Relaxed structures: WSnS4

In WSnS4, a fraction x of the Sn atoms was replaced by Hf. Every composition used one cell of 12 atoms with 2 of these sites, and the atoms and the lattice relaxed.

WSnS4 (Pmma), unstable to distortion according to a learned potential, relaxed in PBE+D3(BJ) (GPAW):
{"group": "Pmma", "cell": {"a": 11.153, "b": 3.347, "c": 6.408}, "sites": [["S", "4i", 0.1137, 0, 0.1687], ["S", "4j", 0.113, 0.5, 0.5904], ["Sn", "2e", 0.25, 0, 0.8168], ["W", "2f", 0.25, 0.5, 0.3085]]}
